Relaxed structures: FeGa2S4

In a sheet of FeGa2S4, one Fe atom in 4 was replaced by Cu or Sb. All runs used one cell of 28 atoms, in which the atoms and the in-plane lattice relaxed.

A sheet of FeGa2S4, spin-polarized, relaxed in PBEsol (GPAW):
28
Lattice="7.2044 0 0 -3.6022 6.2392 0 0 0 22.0983" pbc="T T F"
S 0 2.08 6.496
S 3.602 2.08 6.496
S -1.801 5.199 6.496
S 1.801 5.199 6.496
Ga 1.801 1.04 7.565
Ga 5.403 1.04 7.565
Ga 0 4.159 7.565
Ga 3.602 4.159 7.565
S 1.801 1.04 9.8
S 5.403 1.04 9.8
S 0 4.159 9.8
S 3.602 4.159 9.8
Fe 0 0 11.049
Fe 3.602 0 11.049
Fe -1.801 3.12 11.049
Fe 1.801 3.12 11.049
S 0 2.08 12.299
S 3.602 2.08 12.299
S -1.801 5.199 12.299
S 1.801 5.199 12.299
Ga 0 2.08 14.534
Ga 3.602 2.08 14.534
Ga -1.801 5.199 14.534
Ga 1.801 5.199 14.534
S 1.801 1.04 15.602
S 5.403 1.04 15.602
S 0 4.159 15.602
S 3.602 4.159 15.602

Cu substituting for Fe in a sheet of FeGa2S4, 1 in 4, spin-polarized, relaxed in PBEsol (GPAW):
28
Lattice="7.2099 0 0 -3.605 6.244 0 0 0 22.0983" pbc="T T F"
S 0 2.07 6.525
S 3.605 2.081 6.502
S -1.813 5.209 6.525
S 1.813 5.209 6.525
Ga 1.815 1.048 7.599
Ga 5.395 1.048 7.599
Ga 3.605 4.149 7.599
Ga 0 4.163 7.559
S 1.815 1.048 9.841
S 5.395 1.048 9.841
S 3.605 4.149 9.841
S 0 4.163 9.798
Cu 0 0 11.049
Fe 3.605 0 11.049
Fe -1.802 3.122 11.049
Fe 1.802 3.122 11.049
S 0 2.095 12.257
S 3.605 2.081 12.301
S -1.79 5.196 12.257
S 1.79 5.196 12.257
Ga 0 2.095 14.5
Ga 3.605 2.081 14.54
Ga -1.79 5.196 14.5
Ga 1.79 5.196 14.5
S 1.792 1.035 15.574
S 5.417 1.035 15.574
S 0 4.163 15.596
S 3.605 4.174 15.574

Sb substituting for Fe in a sheet of FeGa2S4, 1 in 4, spin-polarized, relaxed in PBEsol (GPAW):
28
Lattice="7.3397 0 0 -3.6698 6.3564 0 0 0 22.0983" pbc="T T F"
S 3.67 2.119 6.431
S 0 2.138 6.493
S -1.818 5.287 6.493
S 1.818 5.287 6.493
Ga 1.838 1.061 7.479
Ga 5.502 1.061 7.479
Ga 3.67 4.234 7.479
Ga 0 4.238 7.592
S 1.978 1.142 9.724
S 5.362 1.142 9.724
S 3.67 4.072 9.724
S 0 4.238 9.823
Sb 0 0 11.049
Fe 3.67 0 11.049
Fe -1.835 3.178 11.049
Fe 1.835 3.178 11.049
S 3.67 2.119 12.275
S 0 2.284 12.375
S -1.692 5.214 12.375
S 1.692 5.214 12.375
Ga 3.67 2.119 14.506
Ga 0 2.122 14.619
Ga -1.832 5.295 14.619
Ga 1.832 5.295 14.619
S 1.852 1.069 15.605
S 5.488 1.069 15.605
S 3.67 4.218 15.605
S 0 4.238 15.667
